Relaxed structures: Hf2Nb2CN2

In Hf2Nb2CN2, every Nb atom was replaced by V, Mo or Ta. Each began in the structure of Hf2Nb2CN2, and the atoms and the lattice relaxed within its symmetry.

Hf2Nb2CN2 (Imm2), relaxed in LDA (VASP):
{"group": "Imm2", "cell": {"a": 4.402, "b": 4.465, "c": 8.884}, "sites": [["C", "2b", 0, 0.5, 0.7514], ["Hf", "2a", 0, 0, 0.7599], ["Hf", "2b", 0, 0.5, 0.0013], ["N", "2a", 0, 0, 0.9959], ["N", "2b", 0, 0.5, 0.2523], ["Nb", "2a", 0, 0, 0.2373], ["Nb", "2b", 0, 0.5, 0.502]]}

Hf2Nb2CN2 (Imm2), relaxed in BEEF-vdW (VASP):
{"group": "Imm2", "cell": {"a": 4.454, "b": 4.535, "c": 8.982}, "sites": [["C", "2b", 0, 0.5, 0.7507], ["Hf", "2a", 0, 0, 0.7584], ["Hf", "2b", 0, 0.5, 0.0006], ["N", "2a", 0, 0, 0.996], ["N", "2b", 0, 0.5, 0.2532], ["Nb", "2a", 0, 0, 0.2382], ["Nb", "2b", 0, 0.5, 0.5028]]}

Hf2Nb2CN2 (Imm2), relaxed in HISS (our DFT code):
{"group": "Imm2", "cell": {"a": 4.421, "b": 4.506, "c": 8.884}, "sites": [["C", "2b", 0, 0.5, 0.7497], ["Hf", "2a", 0, 0, 0.7588], ["Hf", "2b", 0, 0.5, 0.0009], ["N", "2a", 0, 0, 0.9956], ["N", "2b", 0, 0.5, 0.2549], ["Nb", "2a", 0, 0, 0.2376], ["Nb", "2b", 0, 0.5, 0.5025]]}

Hf2V2CN2 (Imm2), relaxed in BEEF-vdW (VASP):
{"group": "Imm2", "cell": {"a": 4.242, "b": 4.478, "c": 8.763}, "sites": [["C", "2b", 0, 0.5, 0.7452], ["Hf", "2a", 0, 0, 0.7607], ["Hf", "2b", 0, 0.5, 0.0011], ["N", "2a", 0, 0, 0.001], ["N", "2b", 0, 0.5, 0.2571], ["V", "2a", 0, 0, 0.229], ["V", "2b", 0, 0.5, 0.506]]}

Hf2V2CN2 (Imm2), relaxed in HISS (our DFT code):
{"group": "Imm2", "cell": {"a": 4.283, "b": 4.384, "c": 8.696}, "sites": [["C", "2b", 0, 0.5, 0.7422], ["Hf", "2a", 0, 0, 0.7634], ["Hf", "2b", 0, 0.5, 0.0052], ["N", "2a", 0, 0, 0.9979], ["N", "2b", 0, 0.5, 0.2613], ["V", "2a", 0, 0, 0.2282], ["V", "2b", 0, 0.5, 0.5018]]}

Hf2Mo2CN2 (Imm2), relaxed in PBEsol (our DFT code):
{"group": "Imm2", "cell": {"a": 4.342, "b": 4.429, "c": 8.75}, "sites": [["C", "2b", 0, 0.5, 0.7484], ["Hf", "2a", 0, 0, 0.7554], ["Hf", "2b", 0, 0.5, 0.0007], ["Mo", "2a", 0, 0, 0.2399], ["Mo", "2b", 0, 0.5, 0.5044], ["N", "2a", 0, 0, 0.9965], ["N", "2b", 0, 0.5, 0.2547]]}

Hf2Mo2CN2 (Imm2), relaxed in BEEF-vdW (VASP):
{"group": "Imm2", "cell": {"a": 4.386, "b": 4.477, "c": 8.844}, "sites": [["C", "2b", 0, 0.5, 0.7492], ["Hf", "2a", 0, 0, 0.7545], ["Hf", "2b", 0, 0.5, 0.0001], ["Mo", "2a", 0, 0, 0.2415], ["Mo", "2b", 0, 0.5, 0.5064], ["N", "2a", 0, 0, 0.9948], ["N", "2b", 0, 0.5, 0.2535]]}

Hf2Mo2CN2 (Imm2), relaxed in r2SCAN+SOC (our DFT code):
{"group": "Imm2", "cell": {"a": 4.371, "b": 4.456, "c": 8.797}, "sites": [["C", "2b", 0, 0.5, 0.749], ["Hf", "2a", 0, 0, 0.7545], ["Hf", "2b", 0, 0.5, 0.0001], ["Mo", "2a", 0, 0, 0.242], ["Mo", "2b", 0, 0.5, 0.506], ["N", "2a", 0, 0, 0.9953], ["N", "2b", 0, 0.5, 0.2531]]}

Hf2Mo2CN2 (Imm2), relaxed in HISS (our DFT code):
{"group": "Imm2", "cell": {"a": 4.364, "b": 4.42, "c": 8.709}, "sites": [["C", "2b", 0, 0.5, 0.7466], ["Hf", "2a", 0, 0, 0.7538], ["Hf", "2b", 0, 0.5, 0.9996], ["Mo", "2a", 0, 0, 0.2453], ["Mo", "2b", 0, 0.5, 0.5053], ["N", "2a", 0, 0, 0.9956], ["N", "2b", 0, 0.5, 0.2538]]}

Hf2Ta2CN2 (Imm2), relaxed in PBEsol (our DFT code):
{"group": "Imm2", "cell": {"a": 4.399, "b": 4.498, "c": 8.853}, "sites": [["C", "2b", 0, 0.5, 0.7482], ["Hf", "2a", 0, 0, 0.7575], ["Hf", "2b", 0, 0.5, 0.9997], ["N", "2a", 0, 0, 0.9992], ["N", "2b", 0, 0.5, 0.2535], ["Ta", "2a", 0, 0, 0.2407], ["Ta", "2b", 0, 0.5, 0.5013]]}

Hf2Ta2CN2 (Imm2), relaxed in LDA (VASP):
{"group": "Imm2", "cell": {"a": 4.376, "b": 4.467, "c": 8.808}, "sites": [["C", "2b", 0, 0.5, 0.7486], ["Hf", "2a", 0, 0, 0.758], ["Hf", "2b", 0, 0.5, 0.0001], ["N", "2a", 0, 0, 0.9988], ["N", "2b", 0, 0.5, 0.253], ["Ta", "2a", 0, 0, 0.2405], ["Ta", "2b", 0, 0.5, 0.5011]]}

Hf2Ta2CN2 (Imm2), relaxed in BEEF-vdW (VASP):
{"group": "Imm2", "cell": {"a": 4.44, "b": 4.546, "c": 8.921}, "sites": [["C", "2b", 0, 0.5, 0.7486], ["Hf", "2a", 0, 0, 0.7558], ["Hf", "2b", 0, 0.5, 0.9992], ["N", "2a", 0, 0, 0.9983], ["N", "2b", 0, 0.5, 0.2531], ["Ta", "2a", 0, 0, 0.2431], ["Ta", "2b", 0, 0.5, 0.5018]]}

Hf2Ta2CN2 (Imm2), relaxed in r2SCAN+SOC (our DFT code):
{"group": "Imm2", "cell": {"a": 4.423, "b": 4.527, "c": 8.872}, "sites": [["C", "2b", 0, 0.5, 0.7482], ["Hf", "2a", 0, 0, 0.756], ["Hf", "2b", 0, 0.5, 0.9993], ["N", "2a", 0, 0, 0.9986], ["N", "2b", 0, 0.5, 0.2534], ["Ta", "2a", 0, 0, 0.2429], ["Ta", "2b", 0, 0.5, 0.5015]]}

Hf2Ta2CN2 (Imm2), relaxed in HSE06 (our DFT code):
{"group": "Imm2", "cell": {"a": 4.417, "b": 4.527, "c": 8.862}, "sites": [["C", "2b", 0, 0.5, 0.7481], ["Hf", "2a", 0, 0, 0.7569], ["Hf", "2b", 0, 0.5, 0.9995], ["N", "2a", 0, 0, 0.9982], ["N", "2b", 0, 0.5, 0.2546], ["Ta", "2a", 0, 0, 0.2409], ["Ta", "2b", 0, 0.5, 0.5017]]}

Hf2Ta2CN2 (Imm2), relaxed in HISS (our DFT code):
{"group": "Imm2", "cell": {"a": 4.406, "b": 4.519, "c": 8.826}, "sites": [["C", "2b", 0, 0.5, 0.748], ["Hf", "2a", 0, 0, 0.7561], ["Hf", "2b", 0, 0.5, 0.9993], ["N", "2a", 0, 0, 0.998], ["N", "2b", 0, 0.5, 0.2547], ["Ta", "2a", 0, 0, 0.2423], ["Ta", "2b", 0, 0.5, 0.5016]]}

Hf2Mo2CN2 (Imm2), held on the lattice of Hf2Nb2CN2, relaxed in r2SCAN (our DFT code):
{"group": "Imm2", "cell": {"a": 4.445, "b": 4.523, "c": 8.951}, "sites": [["C", "2b", 0, 0.5, 0.7493], ["Hf", "2a", 0, 0, 0.7569], ["Hf", "2b", 0, 0.5, 0.0004], ["Mo", "2a", 0, 0, 0.2378], ["Mo", "2b", 0, 0.5, 0.508], ["N", "2a", 0, 0, 0.9949], ["N", "2b", 0, 0.5, 0.2526]]}

Hf2Mo2CN2 (Imm2), held on the lattice of Hf2Nb2CN2, relaxed in PBEsol (our DFT code):
{"group": "Imm2", "cell": {"a": 4.413, "b": 4.49, "c": 8.91}, "sites": [["C", "2b", 0, 0.5, 0.7487], ["Hf", "2a", 0, 0, 0.7578], ["Hf", "2b", 0, 0.5, 0.0008], ["Mo", "2a", 0, 0, 0.2359], ["Mo", "2b", 0, 0.5, 0.5065], ["N", "2a", 0, 0, 0.9959], ["N", "2b", 0, 0.5, 0.2545]]}

Hf2Mo2CN2 (Imm2), held on the lattice of Hf2Nb2CN2, relaxed in BEEF-vdW (VASP):
{"group": "Imm2", "cell": {"a": 4.454, "b": 4.535, "c": 8.982}, "sites": [["C", "2b", 0, 0.5, 0.7494], ["Hf", "2a", 0, 0, 0.7566], ["Hf", "2b", 0, 0.5, 0.0003], ["Mo", "2a", 0, 0, 0.2381], ["Mo", "2b", 0, 0.5, 0.5083], ["N", "2a", 0, 0, 0.9943], ["N", "2b", 0, 0.5, 0.2529]]}

Hf2Mo2CN2 (Imm2), held on the lattice of Hf2Nb2CN2, relaxed in r2SCAN+SOC (our DFT code):
{"group": "Imm2", "cell": {"a": 4.444, "b": 4.521, "c": 8.947}, "sites": [["C", "2b", 0, 0.5, 0.7492], ["Hf", "2a", 0, 0, 0.7569], ["Hf", "2b", 0, 0.5, 0.0004], ["Mo", "2a", 0, 0, 0.2382], ["Mo", "2b", 0, 0.5, 0.508], ["N", "2a", 0, 0, 0.9949], ["N", "2b", 0, 0.5, 0.2524]]}

Hf2Mo2CN2 (Imm2), held on the lattice of Hf2Nb2CN2, relaxed in HISS (our DFT code):
{"group": "Imm2", "cell": {"a": 4.421, "b": 4.507, "c": 8.883}, "sites": [["C", "2b", 0, 0.5, 0.7463], ["Hf", "2a", 0, 0, 0.7576], ["Hf", "2b", 0, 0.5, 0.0003], ["Mo", "2a", 0, 0, 0.2407], ["Mo", "2b", 0, 0.5, 0.5077], ["N", "2a", 0, 0, 0.9953], ["N", "2b", 0, 0.5, 0.2521]]}
